Relaxed structures: Mg10TlIn

In Mg10TlIn, every In atom was replaced by Al, Ga, Cd or Pb. Each began in the structure of Mg10TlIn, and the atoms and the lattice relaxed within its symmetry.

Mg10TlAl (C2), relaxed in PBE (VASP):
{"group": "C2", "cell": {"a": 10.836, "b": 5.494, "c": 9.535, "beta": 108.15}, "sites": [["Al", "2a", 0, 0.0007, 0], ["Mg", "4c", 0.0003, 0.0022, 0.6754], ["Mg", "4c", 0.0014, 0.4994, 0.8398], ["Mg", "4c", 0.2444, 0.8342, 0.244], ["Mg", "4c", 0.2491, 0.8373, 0.5834], ["Mg", "4c", 0.2496, 0.3269, 0.0803], ["Tl", "2b", 0, 0.4992, 0.5]]}

Mg10TlCd (C2), relaxed in PBE (VASP):
{"group": "C2", "cell": {"a": 10.89, "b": 5.501, "c": 9.631, "beta": 108.21}, "sites": [["Cd", "2a", 0, 0.0018, 0], ["Mg", "4c", 0.0007, 0.9995, 0.3308], ["Mg", "4c", 0.0011, 0.4985, 0.8375], ["Mg", "4c", 0.2466, 0.8331, 0.2473], ["Mg", "4c", 0.2495, 0.8315, 0.9173], ["Mg", "4c", 0.2496, 0.837, 0.5841], ["Tl", "2b", 0, 0.499, 0.5]]}

Mg10TlPb (C2), relaxed in PBE (VASP):
{"group": "C2", "cell": {"a": 10.996, "b": 5.582, "c": 9.666, "beta": 106.75}, "sites": [["Mg", "4c", 0.0023, 0.5003, 0.8313], ["Mg", "4c", 0.0033, 0.0004, 0.3363], ["Mg", "4c", 0.2485, 0.3304, 0.7479], ["Mg", "4c", 0.2495, 0.3362, 0.0851], ["Mg", "4c", 0.2499, 0.3331, 0.4155], ["Pb", "2a", 0, 0.9986, 0], ["Tl", "2b", 0, 0.5008, 0.5]]}

Mg10TlAl (C2), held on the lattice of Mg10TlIn, relaxed in r2SCAN (VASP):
{"group": "C2", "cell": {"a": 10.827, "b": 5.506, "c": 9.507, "beta": 107.89}, "sites": [["Al", "2a", 0, 0.0005, 0], ["Mg", "4c", 0.0006, 0.0022, 0.6744], ["Mg", "4c", 0.0011, 0.5002, 0.8387], ["Mg", "4c", 0.2449, 0.8354, 0.2447], ["Mg", "4c", 0.2492, 0.8349, 0.5827], ["Mg", "4c", 0.2494, 0.3276, 0.08], ["Tl", "2b", 0, 0.4988, 0.5]]}

Mg10TlAl (C2), held on the lattice of Mg10TlIn, relaxed in PBE (VASP):
{"group": "C2", "cell": {"a": 10.926, "b": 5.557, "c": 9.636, "beta": 108.27}, "sites": [["Al", "2a", 0, 0.0004, 0], ["Mg", "4c", 0.0002, 0.0025, 0.676], ["Mg", "4c", 0.0013, 0.4992, 0.8398], ["Mg", "4c", 0.2444, 0.8343, 0.2439], ["Mg", "4c", 0.2489, 0.8377, 0.5834], ["Mg", "4c", 0.2496, 0.3264, 0.0802], ["Tl", "2b", 0, 0.4992, 0.5]]}
